Relaxed structures: Ca2LaInSe4

In Ca2LaInSe4, a fraction x of the Se atoms was replaced by S. Every composition used one cell of 8 atoms with 4 of these sites, and the atoms and the lattice relaxed.

Ca2LaInSe4 (P2/m), relaxed in PBEsol (VASP):
{"group": "P2/m", "cell": {"a": 7.259, "b": 4.247, "c": 7.512, "beta": 108.85}, "sites": [["Ca", "1a", 0, 0, 0], ["Ca", "1f", 0, 0.5, 0.5], ["In", "1g", 0.5, 0, 0.5], ["La", "1e", 0.5, 0.5, 0], ["Se", "2m", 0.2434, 0, 0.7555], ["Se", "2n", 0.2367, 0.5, 0.2315]]}

Ca2LaInSe4 (P2/m), relaxed in SCAN (VASP):
{"group": "P2/m", "cell": {"a": 7.371, "b": 4.313, "c": 7.56, "beta": 108.58}, "sites": [["Ca", "1a", 0, 0, 0], ["Ca", "1f", 0, 0.5, 0.5], ["In", "1g", 0.5, 0, 0.5], ["La", "1e", 0.5, 0.5, 0], ["Se", "2m", 0.2419, 0, 0.7575], ["Se", "2n", 0.2336, 0.5, 0.2285]]}

Ca2LaInSe4 (P2/m), relaxed in MS1 (VASP):
{"group": "P2/m", "cell": {"a": 7.404, "b": 4.343, "c": 7.613, "beta": 108.63}, "sites": [["Ca", "1a", 0, 0, 0], ["Ca", "1f", 0, 0.5, 0.5], ["In", "1g", 0.5, 0, 0.5], ["La", "1e", 0.5, 0.5, 0], ["Se", "2m", 0.2443, 0, 0.7583], ["Se", "2n", 0.2361, 0.5, 0.2286]]}

Ca2LaInSe4 (P2/m), relaxed in r2SCAN0 (VASP):
{"group": "P2/m", "cell": {"a": 7.367, "b": 4.317, "c": 7.572, "beta": 108.58}, "sites": [["Ca", "1a", 0, 0, 0], ["Ca", "1f", 0, 0.5, 0.5], ["In", "1g", 0.5, 0, 0.5], ["La", "1e", 0.5, 0.5, 0], ["Se", "2m", 0.2433, 0, 0.7582], ["Se", "2n", 0.2339, 0.5, 0.2283]]}

Ca2LaInSe4 (P2/m), relaxed in HSE06 (VASP):
{"group": "P2/m", "cell": {"a": 7.367, "b": 4.321, "c": 7.593, "beta": 108.61}, "sites": [["Ca", "1a", 0, 0, 0], ["Ca", "1f", 0, 0.5, 0.5], ["In", "1g", 0.5, 0, 0.5], ["La", "1e", 0.5, 0.5, 0], ["Se", "2m", 0.2439, 0, 0.7586], ["Se", "2n", 0.2346, 0.5, 0.2283]]}

Ca2LaInSe4 (P2/m), relaxed in WC (SIESTA):
{"group": "P2/m", "cell": {"a": 7.285, "b": 4.267, "c": 7.538, "beta": 108.8}, "sites": [["Ca", "1a", 0, 0, 0], ["Ca", "1f", 0, 0.5, 0.5], ["In", "1g", 0.5, 0, 0.5], ["La", "1e", 0.5, 0.5, 0], ["Se", "2m", 0.2416, 0, 0.7558], ["Se", "2n", 0.2345, 0.5, 0.2298]]}

Ca2LaInSe3S (Pm), relaxed in PBEsol (VASP):
{"group": "Pm", "cell": {"a": 7.211, "b": 4.197, "c": 7.438, "beta": 108.89}, "sites": [["Ca", "1a", 0.0018, 0, 0.9965], ["Ca", "1b", 0.0084, 0.5, 0.5068], ["In", "1a", 0.4964, 0, 0.5], ["La", "1b", 0.4931, 0.5, 0.9919], ["S", "1a", 0.2432, 0, 0.7632], ["Se", "1a", 0.7548, 0, 0.2458], ["Se", "1b", 0.237, 0.5, 0.2311], ["Se", "1b", 0.7653, 0.5, 0.7647]]}

Ca2LaInSe3S (Pm), relaxed in MS1 (VASP):
{"group": "Pm", "cell": {"a": 7.344, "b": 4.293, "c": 7.549, "beta": 108.67}, "sites": [["Ca", "1a", 0.0017, 0, 0.9966], ["Ca", "1b", 0.0081, 0.5, 0.5063], ["In", "1a", 0.4976, 0, 0.4989], ["La", "1b", 0.4926, 0.5, 0.992], ["S", "1a", 0.244, 0, 0.7667], ["Se", "1a", 0.7541, 0, 0.2431], ["Se", "1b", 0.2365, 0.5, 0.2289], ["Se", "1b", 0.7655, 0.5, 0.7676]]}

Ca2LaInSe3S (Pm), relaxed in r2SCAN0 (VASP):
{"group": "Pm", "cell": {"a": 7.314, "b": 4.271, "c": 7.5, "beta": 108.61}, "sites": [["Ca", "1a", 0.0018, 0, 0.9971], ["Ca", "1b", 0.0068, 0.5, 0.5059], ["In", "1a", 0.4973, 0, 0.4994], ["La", "1b", 0.4929, 0.5, 0.9918], ["S", "1a", 0.2438, 0, 0.7666], ["Se", "1a", 0.7544, 0, 0.243], ["Se", "1b", 0.2345, 0.5, 0.2285], ["Se", "1b", 0.7685, 0.5, 0.7679]]}

Ca2LaInSe3S (Pm), relaxed in HSE06 (VASP):
{"group": "Pm", "cell": {"a": 7.313, "b": 4.274, "c": 7.519, "beta": 108.62}, "sites": [["Ca", "1a", 0.0019, 0, 0.9966], ["Ca", "1b", 0.0067, 0.5, 0.5059], ["In", "1a", 0.497, 0, 0.4996], ["La", "1b", 0.4928, 0.5, 0.9921], ["S", "1a", 0.245, 0, 0.7672], ["Se", "1a", 0.7542, 0, 0.2425], ["Se", "1b", 0.2349, 0.5, 0.2285], ["Se", "1b", 0.7676, 0.5, 0.7677]]}

Ca2LaInSe2S2 (P2/m), relaxed in PBEsol (VASP):
{"group": "P2/m", "cell": {"a": 7.154, "b": 4.158, "c": 7.377, "beta": 109.03}, "sites": [["Ca", "1a", 0, 0, 0], ["Ca", "1f", 0, 0.5, 0.5], ["In", "1g", 0.5, 0, 0.5], ["La", "1e", 0.5, 0.5, 0], ["S", "2m", 0.2453, 0, 0.7619], ["Se", "2n", 0.2353, 0.5, 0.2347]]}

Ca2LaInSe2S2 (P2/m), relaxed in SCAN (VASP):
{"group": "P2/m", "cell": {"a": 7.265, "b": 4.231, "c": 7.412, "beta": 108.64}, "sites": [["Ca", "1a", 0, 0, 0], ["Ca", "1f", 0, 0.5, 0.5], ["In", "1g", 0.5, 0, 0.5], ["La", "1e", 0.5, 0.5, 0], ["S", "2m", 0.2453, 0, 0.7656], ["Se", "2n", 0.2316, 0.5, 0.2323]]}

Ca2LaInSe2S2 (P2/m), relaxed in MS1 (VASP):
{"group": "P2/m", "cell": {"a": 7.291, "b": 4.256, "c": 7.48, "beta": 108.84}, "sites": [["Ca", "1a", 0, 0, 0], ["Ca", "1f", 0, 0.5, 0.5], ["In", "1g", 0.5, 0, 0.5], ["La", "1e", 0.5, 0.5, 0], ["S", "2m", 0.2458, 0, 0.7654], ["Se", "2n", 0.2351, 0.5, 0.2325]]}

Ca2LaInSe2S2 (P2/m), relaxed in r2SCAN0 (VASP):
{"group": "P2/m", "cell": {"a": 7.258, "b": 4.234, "c": 7.438, "beta": 108.71}, "sites": [["Ca", "1a", 0, 0, 0], ["Ca", "1f", 0, 0.5, 0.5], ["In", "1g", 0.5, 0, 0.5], ["La", "1e", 0.5, 0.5, 0], ["S", "2m", 0.2461, 0, 0.7654], ["Se", "2n", 0.2323, 0.5, 0.2321]]}

Ca2LaInSe2S2 (P2/m), relaxed in HSE06 (VASP):
{"group": "P2/m", "cell": {"a": 7.256, "b": 4.236, "c": 7.453, "beta": 108.71}, "sites": [["Ca", "1a", 0, 0, 0], ["Ca", "1f", 0, 0.5, 0.5], ["In", "1g", 0.5, 0, 0.5], ["La", "1e", 0.5, 0.5, 0], ["S", "2m", 0.247, 0, 0.7661], ["Se", "2n", 0.2328, 0.5, 0.2323]]}

Ca2LaInSe2S2 (P2/m), relaxed in WC (SIESTA):
{"group": "P2/m", "cell": {"a": 7.181, "b": 4.177, "c": 7.395, "beta": 108.93}, "sites": [["Ca", "1a", 0, 0, 0], ["Ca", "1f", 0, 0.5, 0.5], ["In", "1g", 0.5, 0, 0.5], ["La", "1e", 0.5, 0.5, 0], ["S", "2m", 0.2439, 0, 0.7617], ["Se", "2n", 0.2329, 0.5, 0.2334]]}

Ca2LaInSeS3 (Pm), relaxed in PBEsol (VASP):
{"group": "Pm", "cell": {"a": 7.088, "b": 4.128, "c": 7.28, "beta": 108.91}, "sites": [["Ca", "1a", 0.0028, 0, 0.0034], ["Ca", "1b", 0.0106, 0.5, 0.4973], ["In", "1a", 0.4922, 0, 0.4959], ["La", "1b", 0.4987, 0.5, 0.0101], ["S", "1a", 0.2486, 0, 0.7655], ["S", "1a", 0.7618, 0, 0.2453], ["S", "1b", 0.2266, 0.5, 0.2223], ["Se", "1b", 0.7587, 0.5, 0.7603]]}

Ca2LaInSeS3 (Pm), relaxed in MS1 (VASP):
{"group": "Pm", "cell": {"a": 7.219, "b": 4.224, "c": 7.391, "beta": 108.65}, "sites": [["Ca", "1a", 0.0028, 0, 0.0034], ["Ca", "1b", 0.0102, 0.5, 0.4962], ["In", "1a", 0.4952, 0, 0.499], ["La", "1b", 0.4973, 0.5, 0.0101], ["S", "1a", 0.2491, 0, 0.7681], ["S", "1a", 0.7606, 0, 0.2416], ["S", "1b", 0.2257, 0.5, 0.219], ["Se", "1b", 0.7592, 0.5, 0.7626]]}

Ca2LaInSeS3 (Pm), relaxed in r2SCAN0 (VASP):
{"group": "Pm", "cell": {"a": 7.188, "b": 4.2, "c": 7.35, "beta": 108.58}, "sites": [["Ca", "1a", 0.0027, 0, 0.0032], ["Ca", "1b", 0.0097, 0.5, 0.4957], ["In", "1a", 0.4954, 0, 0.4991], ["La", "1b", 0.4973, 0.5, 0.0099], ["S", "1a", 0.2491, 0, 0.7681], ["S", "1a", 0.7608, 0, 0.242], ["S", "1b", 0.2236, 0.5, 0.2191], ["Se", "1b", 0.7614, 0.5, 0.7629]]}

Ca2LaInSeS3 (Pm), relaxed in HSE06 (VASP):
{"group": "Pm", "cell": {"a": 7.182, "b": 4.201, "c": 7.367, "beta": 108.59}, "sites": [["Ca", "1a", 0.0032, 0, 0.004], ["Ca", "1b", 0.0092, 0.5, 0.4956], ["In", "1a", 0.4948, 0, 0.4984], ["La", "1b", 0.4971, 0.5, 0.0089], ["S", "1a", 0.2494, 0, 0.7686], ["S", "1a", 0.7595, 0, 0.2412], ["S", "1b", 0.2251, 0.5, 0.2199], ["Se", "1b", 0.7616, 0.5, 0.7635]]}

Ca2LaInS4 (P2/m), relaxed in PBEsol (VASP):
{"group": "P2/m", "cell": {"a": 7.017, "b": 4.09, "c": 7.221, "beta": 108.78}, "sites": [["Ca", "1a", 0, 0, 0], ["Ca", "1f", 0, 0.5, 0.5], ["In", "1g", 0.5, 0, 0.5], ["La", "1e", 0.5, 0.5, 0], ["S", "2m", 0.2418, 0, 0.7579], ["S", "2n", 0.2335, 0.5, 0.2269]]}

Ca2LaInS4 (P2/m), relaxed in MS1 (VASP):
{"group": "P2/m", "cell": {"a": 7.147, "b": 4.185, "c": 7.331, "beta": 108.51}, "sites": [["Ca", "1a", 0, 0, 0], ["Ca", "1f", 0, 0.5, 0.5], ["In", "1g", 0.5, 0, 0.5], ["La", "1e", 0.5, 0.5, 0], ["S", "2m", 0.2426, 0, 0.7607], ["S", "2n", 0.2325, 0.5, 0.2236]]}

Ca2LaInS4 (P2/m), relaxed in r2SCAN0 (VASP):
{"group": "P2/m", "cell": {"a": 7.116, "b": 4.16, "c": 7.293, "beta": 108.47}, "sites": [["Ca", "1a", 0, 0, 0], ["Ca", "1f", 0, 0.5, 0.5], ["In", "1g", 0.5, 0, 0.5], ["La", "1e", 0.5, 0.5, 0], ["S", "2m", 0.2422, 0, 0.7604], ["S", "2n", 0.231, 0.5, 0.224]]}

Ca2LaInS4 (P2/m), relaxed in HSE06 (VASP):
{"group": "P2/m", "cell": {"a": 7.112, "b": 4.161, "c": 7.306, "beta": 108.5}, "sites": [["Ca", "1a", 0, 0, 0], ["Ca", "1f", 0, 0.5, 0.5], ["In", "1g", 0.5, 0, 0.5], ["La", "1e", 0.5, 0.5, 0], ["S", "2m", 0.2428, 0, 0.7609], ["S", "2n", 0.2317, 0.5, 0.2238]]}

Ca2LaInS4 (P2/m), relaxed in WC (SIESTA):
{"group": "P2/m", "cell": {"a": 7.034, "b": 4.105, "c": 7.243, "beta": 108.8}, "sites": [["Ca", "1a", 0, 0, 0], ["Ca", "1f", 0, 0.5, 0.5], ["In", "1g", 0.5, 0, 0.5], ["La", "1e", 0.5, 0.5, 0], ["S", "2m", 0.2403, 0, 0.7574], ["S", "2n", 0.2322, 0.5, 0.2266]]}
